Relaxed structures: Zn4N

In Zn4N, every N atom was replaced by C, P or As. Each began in the structure of Zn4N, and the atoms and the lattice relaxed within its symmetry.

Zn4N (Pm-3m), unstable to distortion according to a learned potential, relaxed in LDA (Quantum ESPRESSO):
{"group": "Pm-3m", "cell": {"a": 4.039}, "sites": [["N", "1b", 0.5, 0.5, 0.5], ["Zn", "1a", 0, 0, 0], ["Zn", "3c", 0, 0.5, 0.5]]}

Zn4N (Pm-3m), unstable to distortion according to a learned potential, relaxed in vdW-DF2 (VASP):
{"group": "Pm-3m", "cell": {"a": 4.373}, "sites": [["N", "1b", 0.5, 0.5, 0.5], ["Zn", "1a", 0, 0, 0], ["Zn", "3c", 0, 0.5, 0.5]]}

Zn4N (Pm-3m), unstable to distortion according to a learned potential, relaxed in vdW-DF-cx (SIESTA):
{"group": "Pm-3m", "cell": {"a": 4.11}, "sites": [["N", "1b", 0.5, 0.5, 0.5], ["Zn", "1a", 0, 0, 0], ["Zn", "3c", 0, 0.5, 0.5]]}

Zn4C (Pm-3m), unstable to distortion according to a learned potential, relaxed in vdW-DF2 (VASP):
{"group": "Pm-3m", "cell": {"a": 4.389}, "sites": [["C", "1b", 0.5, 0.5, 0.5], ["Zn", "1a", 0, 0, 0], ["Zn", "3c", 0, 0.5, 0.5]]}

Zn4C (Pm-3m), unstable to distortion according to a learned potential, relaxed in r2SCAN (VASP):
{"group": "Pm-3m", "cell": {"a": 4.137}, "sites": [["C", "1b", 0.5, 0.5, 0.5], ["Zn", "1a", 0, 0, 0], ["Zn", "3c", 0, 0.5, 0.5]]}

Zn4C (Pm-3m), unstable to distortion according to a learned potential, relaxed in vdW-DF-cx (SIESTA):
{"group": "Pm-3m", "cell": {"a": 4.116}, "sites": [["C", "1b", 0.5, 0.5, 0.5], ["Zn", "1a", 0, 0, 0], ["Zn", "3c", 0, 0.5, 0.5]]}

Zn4P (Pm-3m), unstable to distortion according to a learned potential, relaxed in vdW-DF2 (VASP):
{"group": "Pm-3m", "cell": {"a": 5.114}, "sites": [["P", "1b", 0.5, 0.5, 0.5], ["Zn", "1a", 0, 0, 0], ["Zn", "3c", 0, 0.5, 0.5]]}

Zn4P (Pm-3m), unstable to distortion according to a learned potential, relaxed in r2SCAN (VASP):
{"group": "Pm-3m", "cell": {"a": 4.663}, "sites": [["P", "1b", 0.5, 0.5, 0.5], ["Zn", "1a", 0, 0, 0], ["Zn", "3c", 0, 0.5, 0.5]]}

Zn4P (Pm-3m), unstable to distortion according to a learned potential, relaxed in vdW-DF-cx (SIESTA):
{"group": "Pm-3m", "cell": {"a": 4.655}, "sites": [["P", "1b", 0.5, 0.5, 0.5], ["Zn", "1a", 0, 0, 0], ["Zn", "3c", 0, 0.5, 0.5]]}

Zn4As (Pm-3m), unstable to distortion according to a learned potential, relaxed in LDA (Quantum ESPRESSO):
{"group": "Pm-3m", "cell": {"a": 4.734}, "sites": [["As", "1b", 0.5, 0.5, 0.5], ["Zn", "1a", 0, 0, 0], ["Zn", "3c", 0, 0.5, 0.5]]}

Zn4As (Pm-3m), unstable to distortion according to a learned potential, relaxed in vdW-DF2 (VASP):
{"group": "Pm-3m", "cell": {"a": 5.464}, "sites": [["As", "1b", 0.5, 0.5, 0.5], ["Zn", "1a", 0, 0, 0], ["Zn", "3c", 0, 0.5, 0.5]]}

Zn4As (Pm-3m), unstable to distortion according to a learned potential, relaxed in r2SCAN (VASP):
{"group": "Pm-3m", "cell": {"a": 4.848}, "sites": [["As", "1b", 0.5, 0.5, 0.5], ["Zn", "1a", 0, 0, 0], ["Zn", "3c", 0, 0.5, 0.5]]}

Zn4As (Pm-3m), unstable to distortion according to a learned potential, relaxed in vdW-DF-cx (SIESTA):
{"group": "Pm-3m", "cell": {"a": 4.849}, "sites": [["As", "1b", 0.5, 0.5, 0.5], ["Zn", "1a", 0, 0, 0], ["Zn", "3c", 0, 0.5, 0.5]]}
